Tetragonal BeCdZn6S8 from first principles

This crystal was built from MgCdZn6S8 (P-42m; itself made from CdZn3Se4 by substitution) by replacing Mg by Be.

How was it computed?
PBE: plane-wave DFT (VASP), gave the structure
r2SCAN: meta-GGA DFT (VASP), at the PBE geometry

Computing times, on virtual CPUs of a shared server
Method | k-points | One run
PBE (VASP) | 5×5×3 | 4.1 min on 1 CPU
r2SCAN (VASP) | 5×5×3 | 6.3 min on 4 CPUs
One run is the wall time to compute the 16-atom cell from scratch, at fixed geometry with those k-points, plus any analysis of its bands, orbitals and charges, which differs between methods.

The formation energy's elemental references include the S8 molecule.

Where are the atoms?
The crystal is tetragonal (P-42m). Its primitive cell in POSCAR format:
BeCdZn6S8
1.0
5.4293 0 0
0 5.4293 0
0 0 10.8693
Be S Zn Cd
1 8 6 1
Direct
0 0 0
0.7349 0.7349 0.3618
0.2651 0.2651 0.3618
0.2319 0.7681 0.1112
0.7681 0.2319 0.1112
0.7681 0.7681 0.8888
0.2319 0.2319 0.8888
0.2651 0.7349 0.6382
0.7349 0.2651 0.6382
0.5 0.5 0
0 0.5 0.2368
0.5 0 0.2368
0.5 0.5 0.5
0 0.5 0.7632
0.5 0 0.7632
0 0 0.5

Be has 4 S at 2.15 Å; Zn has 4 S at 2.35 to 2.39 Å; Cd has 4 S at 2.53 Å.

What is known of its stability?
At 0 K, PBE finds no imaginary vibration at the zone centre.

What does the calculation predict?
Band gap (eV): PBE gives 2.08, r2SCAN gives 2.62
Formation energy (eV/atom): PBE gives −0.797
Volume per atom (Å³): PBE gives 20.02
Mean static permittivity: PBE gives 9.5
Bulk modulus (GPa): PBE gives 70
Harmonic-mean electron mass (m_e): PBE gives 0.185
Harmonic-mean hole mass (m_e): PBE gives 0.41
Long-wavelength refractive index: PBE gives 2.43
Shear modulus (GPa): PBE gives 32

In PBE the gap is direct; the valence edge is mainly S p; the conduction edge is mainly S s and Zn s.